Relaxed structures: TiSiC2

In TiSiC2, one C atom in 24 (site 8 of 8) was replaced by N, P or As. All runs used one cell of 48 atoms, in which the atoms and the lattice relaxed.

TiSiC2 (Cm), relaxed in r2SCAN:
{"group": "Cm", "cell": {"a": 5.53, "b": 3.193, "c": 21.275, "beta": 94.97}, "sites": [["C", "2a", 0.0274, 0, 0.0834], ["C", "2a", 0.0331, 0.5, 0.5986], ["C", "2a", 0.1559, 0.5, 0.9689], ["C", "2a", 0.1608, 0, 0.4818], ["C", "2a", 0.2384, 0.5, 0.2152], ["C", "2a", 0.2783, 0, 0.8342], ["C", "2a", 0.4057, 0.5, 0.7165], ["C", "2a", 0.4496, 0, 0.3486], ["Si", "2a", 0.003, 0.5, 0.5083], ["Si", "2a", 0.2485, 0, 0.745], ["Si", "2a", 0.3757, 0.5, 0.6266], ["Si", "2a", 0.4982, 0.5, 0.9957], ["Ti", "2a", 0.1236, 0.5, 0.8705], ["Ti", "2a", 0.128, 0, 0.3837], ["Ti", "2a", 0.2058, 0.5, 0.1185], ["Ti", "2a", 0.4171, 0, 0.2515]]}

TiSiC2 (Cm), relaxed in PBE:
{"group": "Cm", "cell": {"a": 5.55, "b": 3.204, "c": 21.37, "beta": 94.97}, "sites": [["C", "2a", 0.0275, 0, 0.0836], ["C", "2a", 0.0329, 0.5, 0.5985], ["C", "2a", 0.156, 0.5, 0.969], ["C", "2a", 0.1606, 0, 0.4815], ["C", "2a", 0.2386, 0.5, 0.2154], ["C", "2a", 0.2783, 0, 0.8342], ["C", "2a", 0.4056, 0.5, 0.7164], ["C", "2a", 0.4495, 0, 0.3485], ["Si", "2a", 0.0028, 0.5, 0.5081], ["Si", "2a", 0.2485, 0, 0.7449], ["Si", "2a", 0.3756, 0.5, 0.6264], ["Si", "2a", 0.4982, 0.5, 0.9957], ["Ti", "2a", 0.1237, 0.5, 0.8706], ["Ti", "2a", 0.1279, 0, 0.3835], ["Ti", "2a", 0.206, 0.5, 0.1189], ["Ti", "2a", 0.4173, 0, 0.2516]]}

N substituting for C (site 8 of 8) in TiSiC2 (Cm), 1 in 24, spin-polarized, relaxed in r2SCAN:
48
Lattice="-0.0002 -5.523 -0.0007 -4.7827 2.7613 0.0014 1.5988 -0.923 -21.1786" pbc="T T T"
Si 0.004 -3.684 -21.089
Si -1.59 -0.924 -21.089
Si -3.184 1.838 -21.088
C -3.184 -1.844 -20.516
C 0.005 -1.843 -20.517
C -1.589 0.917 -20.517
Ti -3.186 -1.842 -18.434
Ti 0.002 -1.842 -18.434
Ti -1.592 0.919 -18.435
C -1.592 -2.763 -17.661
C -3.186 -0.001 -17.66
C 0.002 -0.001 -17.661
Si -1.592 -2.763 -15.776
Si -3.186 -0.002 -15.776
Si 0.003 -0.002 -15.776
C 0.003 -3.684 -15.167
C -1.591 -0.923 -15.166
C -3.186 1.839 -15.166
Si 0.005 -3.683 -13.266
Si -1.591 -0.924 -13.265
Si -3.187 1.84 -13.265
C -3.185 -1.843 -12.665
C 0.004 -1.843 -12.666
C -1.591 0.918 -12.671
Si -3.185 -1.844 -10.754
Si 0.004 -1.843 -10.755
Si -1.591 0.919 -10.768
C -1.59 -2.766 -10.188
C -3.182 -0.001 -10.188
C 0.001 -0.001 -10.189
Ti -1.596 -2.782 -8.112
Ti -3.172 0.012 -8.112
Ti -0.009 0.005 -8.114
C -3.187 -1.838 -7.408
C -0.002 -1.844 -7.408
N -1.588 0.917 -7.411
Ti -1.595 0.921 -5.357
Ti -3.186 -1.841 -5.319
Ti 0.001 -1.844 -5.32
C -0.015 -3.693 -4.577
C -1.592 -0.902 -4.576
C -3.173 1.832 -4.573
Ti -0.006 -3.685 -2.523
Ti -1.595 -0.914 -2.522
Ti -3.184 1.838 -2.52
C -1.594 -2.759 -1.77
C -3.191 -0.002 -1.769
C 0.001 -0.001 -1.77

N substituting for C (site 8 of 8) in TiSiC2 (Cm), 1 in 24, spin-polarized, relaxed in PBE:
48
Lattice="-0.0001 -5.5427 -0.0007 -4.7999 2.7712 0.0014 1.6046 -0.9264 -21.2725" pbc="T T T"
Si 0.005 -3.697 -21.183
Si -1.595 -0.927 -21.183
Si -3.195 1.844 -21.182
C -3.195 -1.851 -20.61
C 0.005 -1.85 -20.61
C -1.594 0.921 -20.61
Ti -3.198 -1.849 -18.518
Ti 0.002 -1.848 -18.519
Ti -1.598 0.923 -18.519
C -1.598 -2.772 -17.74
C -3.198 -0.001 -17.739
C 0.002 -0.001 -17.739
Si -1.598 -2.773 -15.844
Si -3.198 -0.001 -15.843
Si 0.002 -0.001 -15.844
C 0.002 -3.696 -15.232
C -1.598 -0.925 -15.232
C -3.198 1.846 -15.231
Si 0.004 -3.696 -13.321
Si -1.597 -0.927 -13.32
Si -3.199 1.847 -13.319
C -3.197 -1.849 -12.717
C 0.003 -1.849 -12.718
C -1.597 0.922 -12.723
Si -3.197 -1.85 -10.796
Si 0.003 -1.849 -10.796
Si -1.597 0.922 -10.81
C -1.597 -2.776 -10.227
C -3.194 -0.001 -10.226
C 0.001 -0.001 -10.227
Ti -1.597 -2.791 -8.145
Ti -3.182 0.007 -8.144
Ti -0.012 0.007 -8.145
C -3.197 -1.849 -7.44
C 0.003 -1.85 -7.441
N -1.596 0.922 -7.445
Ti -1.598 0.923 -5.382
Ti -3.198 -1.849 -5.346
Ti 0.002 -1.849 -5.347
C -0.013 -3.705 -4.601
C -1.598 -0.907 -4.6
C -3.182 1.837 -4.599
Ti -0.004 -3.698 -2.544
Ti -1.6 -0.92 -2.543
Ti -3.196 1.845 -2.542
C -1.6 -2.77 -1.782
C -3.201 -0.001 -1.781
C 0.002 -0.001 -1.782

P substituting for C (site 8 of 8) in TiSiC2 (Cm), 1 in 24, spin-polarized, relaxed in r2SCAN:
48
Lattice="0.0001 -5.5521 0.0001 -4.8083 2.7761 -0.0001 1.6023 -0.9251 -21.4643" pbc="T T T"
Si 0.001 -3.706 -21.325
Si -1.598 -0.924 -21.326
Si -3.208 1.852 -21.326
C -3.202 -1.85 -20.758
C 0.001 -1.854 -20.758
C -1.604 0.926 -20.757
Ti -0.002 -1.85 -18.677
Ti -3.207 -1.849 -18.677
Ti -1.605 0.927 -18.676
C -1.605 -2.774 -17.913
C -3.208 0.001 -17.913
C -0.002 0.001 -17.915
Si -1.605 -2.774 -16.028
Si -3.208 0.001 -16.028
Si -0.002 0.001 -16.029
C -0.004 -3.701 -15.42
C -1.605 -0.922 -15.42
C -3.207 1.851 -15.42
Si -0.005 -3.701 -13.519
Si -1.605 -0.921 -13.519
Si -3.206 1.851 -13.519
C -3.208 -1.849 -12.931
C -0.003 -1.849 -12.931
C -1.605 0.927 -12.912
Si -3.208 -1.849 -11.026
Si -0.002 -1.849 -11.026
Si -1.605 0.927 -10.991
C -1.605 -2.766 -10.447
C -3.215 -0.003 -10.448
C 0.005 -0.003 -10.447
Ti -1.602 -2.563 -8.376
Ti -3.39 -0.107 -8.376
Ti 0.185 -0.107 -8.376
C -3.204 -1.852 -7.497
C 0.001 -1.851 -7.497
P -1.602 0.925 -7.317
Ti -3.202 -1.852 -5.356
Ti 0.003 -1.853 -5.356
Ti -1.6 0.924 -4.964
C 0.068 -3.666 -4.509
C -1.599 -1.002 -4.51
C -3.267 1.886 -4.511
Ti 0.027 -3.689 -2.455
Ti -1.601 -0.955 -2.455
Ti -3.228 1.863 -2.456
C -1.601 -2.791 -1.719
C -3.192 0.006 -1.719
C -0.009 0.005 -1.719

P substituting for C (site 8 of 8) in TiSiC2 (Cm), 1 in 24, spin-polarized, relaxed in PBE:
48
Lattice="0 -5.57 0.0004 -4.8237 2.785 -0.0009 1.6051 -0.9267 -21.5634" pbc="T T T"
Si -0.001 -3.716 -21.424
Si -1.606 -0.926 -21.425
Si -3.22 1.859 -21.425
C -3.215 -1.855 -20.856
C -0.001 -1.859 -20.856
C -1.611 0.93 -20.856
Ti -3.22 -1.854 -18.767
Ti -0.005 -1.855 -18.766
Ti -1.613 0.931 -18.766
C -1.613 -2.782 -17.996
C -3.221 0.003 -17.996
C -0.005 0.003 -17.998
Si -1.613 -2.782 -16.1
Si -3.221 0.003 -16.101
Si -0.005 0.003 -16.101
C -0.007 -3.711 -15.49
C -1.613 -0.924 -15.49
C -3.22 1.859 -15.491
Si -0.008 -3.711 -13.578
Si -1.614 -0.922 -13.578
Si -3.219 1.859 -13.579
C -3.222 -1.853 -12.989
C -0.006 -1.853 -12.989
C -1.614 0.932 -12.969
Si -3.221 -1.854 -11.073
Si -0.005 -1.854 -11.072
Si -1.613 0.931 -11.038
C -1.614 -2.774 -10.492
C -3.228 0 -10.492
C 0.001 -0.001 -10.491
Ti -1.605 -2.572 -8.414
Ti -3.399 -0.108 -8.414
Ti 0.188 -0.108 -8.415
C -3.213 -1.859 -7.529
C 0.004 -1.858 -7.529
P -1.605 0.926 -7.337
Ti -3.211 -1.859 -5.387
Ti 0.004 -1.859 -5.387
Ti -1.604 0.926 -4.976
C 0.073 -3.676 -4.535
C -1.603 -1.01 -4.535
C -3.28 1.894 -4.536
Ti 0.027 -3.701 -2.475
Ti -1.605 -0.958 -2.476
Ti -3.237 1.869 -2.477
C -1.605 -2.8 -1.731
C -3.201 0.006 -1.731
C -0.009 0.005 -1.731

As substituting for C (site 8 of 8) in TiSiC2 (Cm), 1 in 24, spin-polarized, relaxed in r2SCAN:
48
Lattice="0.0001 -5.5589 0.0018 -4.8143 2.7795 -0.0037 1.5925 -0.9194 -21.4988" pbc="T T T"
Si -0.008 -3.705 -21.353
Si -1.609 -0.92 -21.355
Si -3.221 1.86 -21.357
C -0.008 -1.851 -20.787
C -3.215 -1.847 -20.788
C -1.616 0.933 -20.788
Ti -3.221 -1.845 -18.708
Ti -0.013 -1.847 -18.706
Ti -1.618 0.934 -18.707
C -1.618 -2.771 -17.945
C -3.223 0.008 -17.947
C -0.013 0.008 -17.947
Si -1.62 -2.77 -16.061
Si -3.225 0.009 -16.062
Si -0.015 0.009 -16.062
C -0.017 -3.698 -15.451
C -1.62 -0.916 -15.453
C -3.224 1.861 -15.455
Si -0.02 -3.698 -13.551
Si -1.621 -0.913 -13.552
Si -3.223 1.861 -13.554
C -3.226 -1.843 -12.967
C -0.017 -1.843 -12.965
C -1.622 0.936 -12.943
Si -3.226 -1.843 -11.064
Si -0.016 -1.844 -11.062
Si -1.621 0.936 -11.019
C -1.622 -2.759 -10.48
C -3.236 0.005 -10.482
C -0.009 0.005 -10.479
Ti -1.603 -2.496 -8.411
Ti -3.454 -0.143 -8.413
Ti 0.248 -0.143 -8.416
C -3.206 -1.856 -7.491
C 0.004 -1.854 -7.489
As -1.601 0.924 -7.347
Ti -3.201 -1.857 -5.348
Ti 0.008 -1.858 -5.346
Ti -1.597 0.922 -4.927
C 0.075 -3.672 -4.499
C -1.597 -1.009 -4.5
C -3.269 1.888 -4.503
Ti 0.033 -3.694 -2.443
Ti -1.598 -0.961 -2.445
Ti -3.23 1.865 -2.448
C -1.599 -2.798 -1.712
C -3.191 0.004 -1.714
C -0.007 0.004 -1.712

As substituting for C (site 8 of 8) in TiSiC2 (Cm), 1 in 24, spin-polarized, relaxed in PBE:
48
Lattice="0.0001 -5.5765 0.002 -4.8295 2.7883 -0.004 1.5965 -0.9218 -21.6035" pbc="T T T"
Si -0.008 -3.717 -21.457
Si -1.614 -0.922 -21.459
Si -3.231 1.866 -21.461
C -3.225 -1.852 -20.891
C -0.008 -1.857 -20.889
C -1.621 0.936 -20.891
Ti -3.232 -1.851 -18.802
Ti -0.013 -1.852 -18.8
Ti -1.624 0.938 -18.802
C -1.624 -2.78 -18.033
C -3.234 0.008 -18.035
C -0.014 0.008 -18.035
Si -1.625 -2.779 -16.137
Si -3.236 0.009 -16.139
Si -0.015 0.009 -16.139
C -0.017 -3.709 -15.526
C -1.626 -0.918 -15.528
C -3.234 1.867 -15.53
Si -0.021 -3.71 -13.615
Si -1.627 -0.915 -13.617
Si -3.234 1.867 -13.619
C -3.238 -1.848 -13.03
C -0.018 -1.848 -13.028
C -1.628 0.94 -13.004
Si -3.237 -1.848 -11.115
Si -0.018 -1.849 -11.113
Si -1.628 0.94 -11.07
C -1.629 -2.768 -10.529
C -3.247 0.007 -10.531
C -0.011 0.006 -10.528
Ti -1.61 -2.498 -8.456
Ti -3.471 -0.145 -8.458
Ti 0.252 -0.146 -8.459
C -3.218 -1.861 -7.524
C 0.003 -1.859 -7.522
As -1.608 0.928 -7.367
Ti -3.212 -1.863 -5.378
Ti 0.007 -1.864 -5.376
Ti -1.602 0.925 -4.932
C 0.08 -3.681 -4.523
C -1.602 -1.017 -4.525
C -3.284 1.896 -4.529
Ti 0.034 -3.706 -2.463
Ti -1.603 -0.965 -2.465
Ti -3.239 1.87 -2.468
C -1.603 -2.808 -1.723
C -3.199 0.004 -1.725
C -0.006 0.004 -1.723
